Relaxed structures: BaB6

In BaB6, one Ba atom in 8 was replaced by Ca, Sr or La. All runs used one cell of 56 atoms, in which the atoms and the lattice relaxed.

BaB6 (Pm-3m), relaxed in r2SCAN+D4+SOC (our DFT code):
{"group": "Pm-3m", "cell": {"a": 4.255}, "sites": [["B", "6f", 0.2054, 0.5, 0.5], ["Ba", "1a", 0, 0, 0]]}

BaB6 (Pm-3m), relaxed in PBEsol0 (VASP):
{"group": "Pm-3m", "cell": {"a": 4.239}, "sites": [["B", "6f", 0.2061, 0.5, 0.5], ["Ba", "1a", 0, 0, 0]]}

Ca substituting for Ba in BaB6 (Pm-3m), 1 in 8, relaxed in r2SCAN (our DFT code):
{"group": "Pm-3m", "cell": {"a": 8.505}, "sites": [["B", "24m", 0.1019, 0.2488, 0.2488], ["B", "24m", 0.2489, 0.2489, 0.3967], ["Ba", "1b", 0.5, 0.5, 0.5], ["Ba", "3c", 0, 0.5, 0.5], ["Ba", "3d", 0, 0, 0.5], ["Ca", "1a", 0, 0, 0]]}

Ca substituting for Ba in BaB6 (Pm-3m), 1 in 8, relaxed in PBEsol (our DFT code):
{"group": "Pm-3m", "cell": {"a": 8.455}, "sites": [["B", "24m", 0.1015, 0.2489, 0.2489], ["B", "24m", 0.2492, 0.2492, 0.3973], ["Ba", "1b", 0.5, 0.5, 0.5], ["Ba", "3c", 0, 0.5, 0.5], ["Ba", "3d", 0, 0, 0.5], ["Ca", "1a", 0, 0, 0]]}

Ca substituting for Ba in BaB6 (Pm-3m), 1 in 8, relaxed in MS0 (VASP):
{"group": "Pm-3m", "cell": {"a": 8.486}, "sites": [["B", "24m", 0.1018, 0.2488, 0.2488], ["B", "24m", 0.2491, 0.2491, 0.3968], ["Ba", "1b", 0.5, 0.5, 0.5], ["Ba", "3c", 0, 0.5, 0.5], ["Ba", "3d", 0, 0, 0.5], ["Ca", "1a", 0, 0, 0]]}

Ca substituting for Ba in BaB6 (Pm-3m), 1 in 8, relaxed in r2SCAN+D4+SOC (our DFT code):
{"group": "Pm-3m", "cell": {"a": 8.48}, "sites": [["B", "24m", 0.1018, 0.2488, 0.2488], ["B", "24m", 0.249, 0.249, 0.3968], ["Ba", "1b", 0.5, 0.5, 0.5], ["Ba", "3c", 0, 0.5, 0.5], ["Ba", "3d", 0, 0, 0.5], ["Ca", "1a", 0, 0, 0]]}

Ca substituting for Ba in BaB6 (Pm-3m), 1 in 8, relaxed in HSE06 (VASP):
{"group": "Pm-3m", "cell": {"a": 8.484}, "sites": [["B", "24m", 0.1022, 0.2487, 0.2487], ["B", "24m", 0.2492, 0.2492, 0.3965], ["Ba", "1b", 0.5, 0.5, 0.5], ["Ba", "3c", 0, 0.5, 0.5], ["Ba", "3d", 0, 0, 0.5], ["Ca", "1a", 0, 0, 0]]}

Sr substituting for Ba in BaB6 (Pm-3m), 1 in 8, relaxed in r2SCAN (our DFT code):
{"group": "Pm-3m", "cell": {"a": 8.516}, "sites": [["B", "24m", 0.1023, 0.2493, 0.2493], ["B", "24m", 0.2493, 0.2493, 0.3968], ["Ba", "1b", 0.5, 0.5, 0.5], ["Ba", "3c", 0, 0.5, 0.5], ["Ba", "3d", 0, 0, 0.5], ["Sr", "1a", 0, 0, 0]]}

Sr substituting for Ba in BaB6 (Pm-3m), 1 in 8, relaxed in PBEsol (our DFT code):
{"group": "Pm-3m", "cell": {"a": 8.466}, "sites": [["B", "24m", 0.1018, 0.2493, 0.2493], ["B", "24m", 0.2495, 0.2495, 0.3975], ["Ba", "1b", 0.5, 0.5, 0.5], ["Ba", "3c", 0, 0.5, 0.5], ["Ba", "3d", 0, 0, 0.5], ["Sr", "1a", 0, 0, 0]]}

Sr substituting for Ba in BaB6 (Pm-3m), 1 in 8, relaxed in MS0 (VASP):
{"group": "Pm-3m", "cell": {"a": 8.497}, "sites": [["B", "24m", 0.1022, 0.2493, 0.2493], ["B", "24m", 0.2495, 0.2495, 0.397], ["Ba", "1b", 0.5, 0.5, 0.5], ["Ba", "3c", 0, 0.5, 0.5], ["Ba", "3d", 0, 0, 0.5], ["Sr", "1a", 0, 0, 0]]}

Sr substituting for Ba in BaB6 (Pm-3m), 1 in 8, relaxed in r2SCAN+D4+SOC (our DFT code):
{"group": "Pm-3m", "cell": {"a": 8.492}, "sites": [["B", "24m", 0.1021, 0.2493, 0.2493], ["B", "24m", 0.2493, 0.2493, 0.397], ["Ba", "1b", 0.5, 0.5, 0.5], ["Ba", "3c", 0, 0.5, 0.5], ["Ba", "3d", 0, 0, 0.5], ["Sr", "1a", 0, 0, 0]]}

Sr substituting for Ba in BaB6 (Pm-3m), 1 in 8, relaxed in HSE06 (VASP):
{"group": "Pm-3m", "cell": {"a": 8.494}, "sites": [["B", "24m", 0.1025, 0.2492, 0.2492], ["B", "24m", 0.2495, 0.2495, 0.3967], ["Ba", "1b", 0.5, 0.5, 0.5], ["Ba", "3c", 0, 0.5, 0.5], ["Ba", "3d", 0, 0, 0.5], ["Sr", "1a", 0, 0, 0]]}

La substituting for Ba in BaB6 (Pm-3m), 1 in 8, relaxed in r2SCAN (our DFT code):
{"group": "Pm-3m", "cell": {"a": 8.5}, "sites": [["B", "24m", 0.1017, 0.2487, 0.2487], ["B", "24m", 0.249, 0.249, 0.3969], ["Ba", "1b", 0.5, 0.5, 0.5], ["Ba", "3c", 0, 0.5, 0.5], ["Ba", "3d", 0, 0, 0.5], ["La", "1a", 0, 0, 0]]}

La substituting for Ba in BaB6 (Pm-3m), 1 in 8, relaxed in PBEsol (our DFT code):
{"group": "Pm-3m", "cell": {"a": 8.45}, "sites": [["B", "24m", 0.1013, 0.2487, 0.2487], ["B", "24m", 0.2491, 0.2491, 0.3974], ["Ba", "1b", 0.5, 0.5, 0.5], ["Ba", "3c", 0, 0.5, 0.5], ["Ba", "3d", 0, 0, 0.5], ["La", "1a", 0, 0, 0]]}

La substituting for Ba in BaB6 (Pm-3m), 1 in 8, relaxed in MS0 (VASP):
{"group": "Pm-3m", "cell": {"a": 8.478}, "sites": [["B", "24m", 0.1015, 0.2487, 0.2487], ["B", "24m", 0.249, 0.249, 0.3971], ["Ba", "1b", 0.5, 0.5, 0.5], ["Ba", "3c", 0, 0.5, 0.5], ["Ba", "3d", 0, 0, 0.5], ["La", "1a", 0, 0, 0]]}

La substituting for Ba in BaB6 (Pm-3m), 1 in 8, relaxed in HSE06 (VASP):
{"group": "Pm-3m", "cell": {"a": 8.474}, "sites": [["B", "24m", 0.1017, 0.2488, 0.2488], ["B", "24m", 0.2489, 0.2489, 0.3969], ["Ba", "1b", 0.5, 0.5, 0.5], ["Ba", "3c", 0, 0.5, 0.5], ["Ba", "3d", 0, 0, 0.5], ["La", "1a", 0, 0, 0]]}
